Cs2CaO2 (P-3m1)

Cs2CaO2 was derived from Na2CaO2 (P-3m1) by replacing Na by Cs.

The geometry is from r2SCAN (VASP, 520 eV cutoff) under symmetry constraints. Single-point runs followed with the hybrid HSE06 (Quantum ESPRESSO).

Computing times, on virtual CPUs of a shared Intel Xeon server
Method | k-points | One run
r2SCAN (VASP) | 7×7×4 | not given
MS2 (GPAW) | 7×7×4 | 3.4 min on 2 CPUs
HSE06 (Quantum ESPRESSO) | 4×4×2 | not given
DD-RSH-CAM (VASP) | 4×4×2 | not given
One run is the wall time to compute the 5-atom cell from scratch, at fixed geometry with those k-points, plus any analysis of its bands, orbitals and charges, which differs between methods. One run of DD-RSH-CAM (VASP) leaves out the run for its permittivity.

An atom moved by 0.9 Å as the cell relaxed, so its bonds may not be those that it was built with. The cell's proportions changed by 60% as it relaxed. The HSE06 k-mesh misses a band edge, which was reached by a step of 0.11 eV along the r2SCAN bands. For the thermal conductivity, force constants were fitted to randomly displaced supercells, with k-meshes of their own, for the phonons' Boltzmann equation with three-phonon, four-phonon and isotope scattering. The crystal is perfect, ordered and at its 0 K volume, and conduction and scattering by electrons are left out. With r2SCAN or PBEsol, half of about 90 measured crystals came within a fifth and nine in ten within a factor of 2, not counting the softest and most anharmonic, for which no value is given. Heat that tunnels between modes is added, by Wigner's formula. Where no program gave Born charges under r2SCAN, PBEsol's were used, which in eleven tests changed a value by up to 4%. Where vibrations are sensitive to thermal motion, as here, PBEsol has typically come out a sixth too low.

Property | Method and value
Band gap (eV) | r2SCAN gives 1.78, HSE06 gives 2.37
Formation energy (eV/atom) | r2SCAN gives −1.845
Volume per atom (Å³) | r2SCAN gives 23.95
Mean lattice thermal conductivity at 300 K (W/(m K)) | r2SCAN gives 2.22

In r2SCAN the gap is indirect; the valence edge is mainly O p; the conduction edge is mainly Cs p and Cs s. The hybrid DD-RSH-CAM in the program VASP disagrees on the band gap, giving 3.09 eV.

At 0 K, r2SCAN finds no imaginary vibration at the zone centre.

The crystal is trigonal, P-3m1 (No. 164), with a = 3.715 Å, c = 10.016 Å. Its sites are O 2d (2/3, 1/3, 0.1298); Cs 2d (1/3, 2/3, 0.3005); Ca 1a (0, 0, 0).